Relaxed structures: Au3Cu

In Au3Cu, a fraction x of the Au atoms was replaced by Hg. Every composition used one cell of 8 atoms with 6 of these sites, and the atoms and the lattice relaxed.

Au3Cu (Pm-3m), relaxed in MS0 (VASP):
{"group": "Pm-3m", "cell": {"a": 3.953}, "sites": [["Au", "3c", 0, 0.5, 0.5], ["Cu", "1a", 0, 0, 0]]}

HgAu5Cu2 (I4/mmm), relaxed in PBEsol (our DFT code):
{"group": "I4/mmm", "cell": {"a": 5.629, "c": 8.123}, "sites": [["Au", "2a", 0, 0, 0], ["Au", "8f", 0.25, 0.25, 0.25], ["Cu", "4c", 0, 0.5, 0], ["Hg", "2b", 0, 0, 0.5]]}

HgAu5Cu2 (I4/mmm), relaxed in r2SCAN+SOC (our DFT code):
{"group": "I4/mmm", "cell": {"a": 5.66, "c": 8.185}, "sites": [["Au", "2a", 0, 0, 0], ["Au", "8f", 0.25, 0.25, 0.25], ["Cu", "4c", 0, 0.5, 0], ["Hg", "2b", 0, 0, 0.5]]}

HgAu5Cu2 (I4/mmm), relaxed in HSE06 (our DFT code):
{"group": "I4/mmm", "cell": {"a": 5.715, "c": 8.185}, "sites": [["Au", "2a", 0, 0, 0], ["Au", "8f", 0.25, 0.25, 0.25], ["Cu", "4c", 0, 0.5, 0], ["Hg", "2b", 0, 0, 0.5]]}

Hg2AuCu (P4/mmm), relaxed in r2SCAN (our DFT code):
{"group": "P4/mmm", "cell": {"a": 4.29, "c": 3.926}, "sites": [["Au", "1c", 0.5, 0.5, 0], ["Cu", "1a", 0, 0, 0], ["Hg", "2e", 0, 0.5, 0.5]]}

Hg2AuCu (P4/mmm), relaxed in PBEsol (our DFT code):
{"group": "P4/mmm", "cell": {"a": 4.246, "c": 3.874}, "sites": [["Au", "1c", 0.5, 0.5, 0], ["Cu", "1a", 0, 0, 0], ["Hg", "2e", 0, 0.5, 0.5]]}

Hg2AuCu (P4/mmm), relaxed in MS0 (VASP):
{"group": "P4/mmm", "cell": {"a": 4.253, "c": 3.857}, "sites": [["Au", "1c", 0.5, 0.5, 0], ["Cu", "1a", 0, 0, 0], ["Hg", "2e", 0, 0.5, 0.5]]}

Hg2AuCu (P4/mmm), relaxed in r2SCAN+SOC (our DFT code):
{"group": "P4/mmm", "cell": {"a": 4.265, "c": 3.916}, "sites": [["Au", "1c", 0.5, 0.5, 0], ["Cu", "1a", 0, 0, 0], ["Hg", "2e", 0, 0.5, 0.5]]}

Hg2AuCu (P4/mmm), relaxed in HSE06 (our DFT code):
{"group": "P4/mmm", "cell": {"a": 4.232, "c": 4.071}, "sites": [["Au", "1c", 0.5, 0.5, 0], ["Cu", "1a", 0, 0, 0], ["Hg", "2e", 0, 0.5, 0.5]]}

Hg2AuCu (P4/mmm), relaxed in rev-vdW-DF2 (CP2K):
{"group": "P4/mmm", "cell": {"a": 4.327, "c": 3.939}, "sites": [["Au", "1c", 0.5, 0.5, 0], ["Cu", "1a", 0, 0, 0], ["Hg", "2e", 0, 0.5, 0.5]]}

Hg5AuCu2 (I4/mmm), unstable to distortion according to a learned potential, relaxed in PBEsol (our DFT code):
{"group": "I4/mmm", "cell": {"a": 5.959, "c": 8.17}, "sites": [["Au", "2b", 0, 0, 0.5], ["Cu", "4c", 0, 0.5, 0], ["Hg", "2a", 0, 0, 0], ["Hg", "8f", 0.25, 0.25, 0.25]]}

Hg5AuCu2 (I4/mmm), unstable to distortion according to a learned potential, relaxed in r2SCAN+SOC (our DFT code):
{"group": "I4/mmm", "cell": {"a": 5.997, "c": 8.259}, "sites": [["Au", "2b", 0, 0, 0.5], ["Cu", "4c", 0, 0.5, 0], ["Hg", "2a", 0, 0, 0], ["Hg", "8f", 0.25, 0.25, 0.25]]}

Hg5AuCu2 (I4/mmm), unstable to distortion according to a learned potential, relaxed in HSE06 (our DFT code):
{"group": "I4/mmm", "cell": {"a": 6.159, "c": 8.032}, "sites": [["Au", "2b", 0, 0, 0.5], ["Cu", "4c", 0, 0.5, 0], ["Hg", "2a", 0, 0, 0], ["Hg", "8f", 0.25, 0.25, 0.25]]}

Hg3Cu (Pm-3m), relaxed in r2SCAN (our DFT code):
{"group": "Pm-3m", "cell": {"a": 4.307}, "sites": [["Cu", "1a", 0, 0, 0], ["Hg", "3c", 0, 0.5, 0.5]]}

Hg3Cu (Pm-3m), relaxed in PBEsol (our DFT code):
{"group": "Pm-3m", "cell": {"a": 4.236}, "sites": [["Cu", "1a", 0, 0, 0], ["Hg", "3c", 0, 0.5, 0.5]]}

Hg3Cu (Pm-3m), relaxed in MS0 (VASP):
{"group": "Pm-3m", "cell": {"a": 4.242}, "sites": [["Cu", "1a", 0, 0, 0], ["Hg", "3c", 0, 0.5, 0.5]]}

Hg3Cu (Pm-3m), relaxed in r2SCAN+SOC (our DFT code):
{"group": "Pm-3m", "cell": {"a": 4.276}, "sites": [["Cu", "1a", 0, 0, 0], ["Hg", "3c", 0, 0.5, 0.5]]}

Hg3Cu (Pm-3m), relaxed in HSE06 (our DFT code):
{"group": "Pm-3m", "cell": {"a": 4.331}, "sites": [["Cu", "1a", 0, 0, 0], ["Hg", "3c", 0, 0.5, 0.5]]}
